Relaxed structures: Ga3Te2Se

In a sheet of Ga3Te2Se, a fraction x of the Se atoms was replaced by S. Every composition used one cell of 12 atoms with 2 of these sites, and the atoms and the in-plane lattice relaxed.

A sheet of Ga3Te2Se, relaxed in PBEsol:
12
Lattice="11.6536 -0.0049 0 -0.6745 3.9121 0 0 0 18.5184" pbc="T T F"
Te 4.924 2.863 6.499
Te 1.682 0.29 7.287
Se 8.629 1.488 7.58
Ga 4.221 0.728 7.903
Ga 6.906 3.205 8.198
Ga 0.741 2.142 8.938
Ga 10.084 1.739 9.571
Ga 4.154 0.716 10.329
Ga 6.853 3.196 10.607
Se 9.236 3.607 11.029
Te 2.269 2.405 11.117
Te 6.175 1.065 12.005

A sheet of Ga6Te4SeS, relaxed in PBEsol:
12
Lattice="11.5976 -0.0014 0 -0.6701 3.8864 0 0 0 18.504" pbc="T T F"
Te 4.87 2.841 6.487
Te 1.64 0.283 7.351
Se 8.604 1.483 7.555
Ga 4.19 0.722 7.921
Ga 6.869 3.185 8.161
Ga 0.731 2.127 9.021
Ga 10.003 1.725 9.595
Ga 4.168 0.719 10.35
Ga 6.859 3.184 10.567
S 9.132 3.576 10.884
Te 2.289 2.396 11.17
Te 6.21 1.071 11.999

A sheet of Ga3Te2S, relaxed in PBEsol:
12
Lattice="11.4961 -0.0084 0 -0.6666 3.8661 0 0 0 18.4605" pbc="T T F"
Te 4.897 2.835 6.448
Te 1.653 0.285 7.262
S 8.455 1.458 7.696
Ga 4.19 0.722 7.876
Ga 6.832 3.168 8.189
Ga 0.706 2.112 8.923
Ga 9.887 1.705 9.536
Ga 4.127 0.712 10.306
Ga 6.796 3.162 10.591
S 9.075 3.555 10.861
Te 2.23 2.375 11.1
Te 6.129 1.057 12.011
